Relaxed structures: RbNaIrF6

One point defect at a time was put into RbNaIrF6: Na interstitial; Li interstitial; H interstitial. The perfect cell has 27 atoms. Its lattice was held, and the atoms relaxed.

RbNaIrF6 (P312), spin-polarized, relaxed in r2SCAN:
{"group": "P312", "cell": {"a": 5.687, "c": 5.923}, "sites": [["F", "6l", 0.3886, 0.0469, 0.6862], ["Ir", "1f", "2/3", "1/3", 0.5], ["Na", "1d", "1/3", "2/3", 0.5], ["Rb", "1a", 0, 0, 0]]}

RbNaIrF6 (P312), spin-polarized, relaxed in r2SCAN+D3(BJ):
{"group": "P312", "cell": {"a": 5.661, "c": 5.876}, "sites": [["F", "6l", 0.3877, 0.0459, 0.6878], ["Ir", "1f", "2/3", "1/3", 0.5], ["Na", "1d", "1/3", "2/3", 0.5], ["Rb", "1a", 0, 0, 0]]}

A neutral Na interstitial in RbNaIrF6 (P312), 27-atom cell, spin-polarized, relaxed in r2SCAN:
{"group": "R32", "cell": {"a": 9.851, "c": 17.769}, "sites": [["F", "18f", 0.0854, 0.5623, 0.272], ["F", "18f", 0.0866, 0.5704, 0.9378], ["F", "18f", 0.0979, 0.8694, 0.9387], ["Ir", "9d", 0, 0.6732, 0], ["Na", "3a", 0, 0, 0], ["Na", "9d", 0, 0.3422, 0], ["Rb", "3b", 0, 0, 0.5], ["Rb", "6c", 0, 0, 0.1799]]}

A neutral Na interstitial in RbNaIrF6 (P312), 27-atom cell, spin-polarized, relaxed in PBEsol:
{"group": "R32", "cell": {"a": 9.934, "c": 17.501}, "sites": [["F", "18f", 0.0836, 0.5623, 0.7711], ["F", "18f", 0.0858, 0.5714, 0.4374], ["F", "18f", 0.0962, 0.8681, 0.4379], ["Ir", "9e", 0, 0.674, 0.5], ["Na", "3b", 0, 0, 0.5], ["Na", "9e", 0, 0.3423, 0.5], ["Rb", "3a", 0, 0, 0], ["Rb", "6c", 0, 0, 0.318]]}

A neutral Na interstitial in RbNaIrF6 (P312), 27-atom cell, spin-polarized, relaxed in r2SCAN+D3(BJ):
{"group": "R32", "cell": {"a": 9.805, "c": 17.627}, "sites": [["F", "18f", 0.086, 0.5623, 0.2715], ["F", "18f", 0.0862, 0.5693, 0.9371], ["F", "18f", 0.0983, 0.8696, 0.938], ["Ir", "9d", 0, 0.6729, 0], ["Na", "3a", 0, 0, 0], ["Na", "9d", 0, 0.3418, 0], ["Rb", "3b", 0, 0, 0.5], ["Rb", "6c", 0, 0, 0.1796]]}

A neutral Li interstitial in RbNaIrF6 (P312), 27-atom cell, spin-polarized, relaxed in r2SCAN:
{"group": "R32", "cell": {"a": 9.851, "c": 17.769}, "sites": [["F", "18f", 0.076, 0.5555, 0.77], ["F", "18f", 0.0872, 0.5777, 0.4399], ["F", "18f", 0.0936, 0.8838, 0.4423], ["Ir", "9e", 0, 0.6833, 0.5], ["Li", "3b", 0, 0, 0.5], ["Na", "9e", 0, 0.3445, 0.5], ["Rb", "3a", 0, 0, 0], ["Rb", "6c", 0, 0, 0.3197]]}

A neutral Li interstitial in RbNaIrF6 (P312), 27-atom cell, spin-polarized, relaxed in PBEsol:
{"group": "R32", "cell": {"a": 9.934, "c": 17.501}, "sites": [["F", "18f", 0.0739, 0.5551, 0.2692], ["F", "18f", 0.0863, 0.579, 0.9396], ["F", "18f", 0.0919, 0.8827, 0.9417], ["Ir", "9d", 0, 0.6843, 0], ["Li", "3a", 0, 0, 0], ["Na", "9d", 0, 0.3448, 0], ["Rb", "3b", 0, 0, 0.5], ["Rb", "6c", 0, 0, 0.1821]]}

A neutral Li interstitial in RbNaIrF6 (P312), 27-atom cell, spin-polarized, relaxed in r2SCAN+D3(BJ):
{"group": "R32", "cell": {"a": 9.805, "c": 17.627}, "sites": [["F", "18f", 0.0766, 0.5556, 0.7694], ["F", "18f", 0.087, 0.5766, 0.4393], ["F", "18f", 0.094, 0.8841, 0.4418], ["Ir", "9e", 0, 0.6829, 0.5], ["Li", "3b", 0, 0, 0.5], ["Na", "9e", 0, 0.3441, 0.5], ["Rb", "3a", 0, 0, 0], ["Rb", "6c", 0, 0, 0.3197]]}

A neutral H interstitial in RbNaIrF6 (P312), 27-atom cell, spin-polarized, relaxed in r2SCAN:
28
Lattice="5.6875 0 5.923 -2.8437 4.9255 5.923 -2.8437 -4.9255 5.923" pbc="T T T"
F -0.848 -1.663 3.792
F 2.204 0.21 4.195
F -1.266 1.992 4.265
Rb -0.158 0.099 5.99
Rb -2.872 4.625 6.298
F 0.887 -2.084 7.649
F -2.513 0.115 7.664
F -1.725 2.674 7.686
F -1.583 -3.382 7.908
F 3.69 0.495 7.906
F 1.222 1.683 7.915
Na 2.757 -1.373 8.735
Ir -3.079 1.694 8.698
Ir 0.114 -3.395 8.883
Na -2.746 -1.724 8.872
Ir 2.822 1.813 9.042
Na -0.111 3.139 9.102
F -4.54 0.601 9.719
F 1.944 -3.318 9.874
F -0.648 -1.92 9.921
F -1.618 1.38 9.973
F 2.112 0.33 10.093
F 1.881 3.095 10.164
Rb -0.026 0.047 11.867
F 1.155 2.13 13.357
F -2.066 0.016 13.773
F 0.76 -1.703 13.888
H 0.157 1.034 15.611

A neutral H interstitial in RbNaIrF6 (P312), 27-atom cell, spin-polarized, relaxed in PBEsol:
28
Lattice="5.7354 0 5.8337 -2.8677 4.967 5.8337 -2.8677 -4.967 5.8337" pbc="T T T"
F -0.881 -1.693 3.769
F 2.231 0.232 4.109
F -1.276 1.971 4.193
Rb -0.154 0.109 5.901
Rb -2.88 4.622 6.226
F 0.895 -2.082 7.509
F -2.538 0.137 7.597
F -1.754 2.68 7.625
F -1.56 -3.408 7.737
F 3.725 0.488 7.746
F 1.247 1.697 7.779
Na 2.773 -1.361 8.58
Ir -3.127 1.706 8.611
Ir 0.125 -3.408 8.724
Na -2.778 -1.78 8.706
Ir 2.855 1.81 8.893
Na -0.067 3.194 8.954
F -4.605 0.644 9.596
F 1.937 -3.323 9.739
F -0.655 -1.943 9.76
F -1.691 1.399 9.897
F 2.146 0.331 9.954
F 1.913 3.096 10.026
Rb -0.007 0.022 11.673
F 1.178 2.125 13.164
F -2.06 0.056 13.525
F 0.775 -1.745 13.65
H 0.106 1.091 15.383

A neutral H interstitial in RbNaIrF6 (P312), 27-atom cell, spin-polarized, relaxed in r2SCAN+D3(BJ):
28
Lattice="5.6607 0 5.8756 -2.8303 4.9023 5.8756 -2.8303 -4.9023 5.8756" pbc="T T T"
F -0.834 -1.689 3.77
F 2.181 0.193 4.153
F -1.228 2.121 4.307
Rb -0.175 0.129 5.922
Rb -2.835 4.616 6.236
F -2.559 0.105 7.507
F 0.88 -2.067 7.575
F -1.718 2.639 7.582
F -1.593 -3.348 7.834
F 3.769 0.518 7.948
F 1.221 1.575 7.908
Ir -3.084 1.666 8.584
Na 2.734 -1.345 8.667
Ir 0.105 -3.381 8.803
Na -2.716 -1.67 8.812
Ir 2.835 1.819 9.03
Na -0.122 3.096 8.997
F -4.537 0.573 9.6
F 1.929 -3.304 9.802
F -1.628 1.283 9.842
F -0.635 -1.906 9.853
F 2.21 0.326 10.109
F 1.829 3.073 10.106
Rb -0.015 0.054 11.764
F 1.128 2.164 13.215
F -2.075 0.006 13.635
F 0.728 -1.692 13.785
H 0.132 1.024 15.47
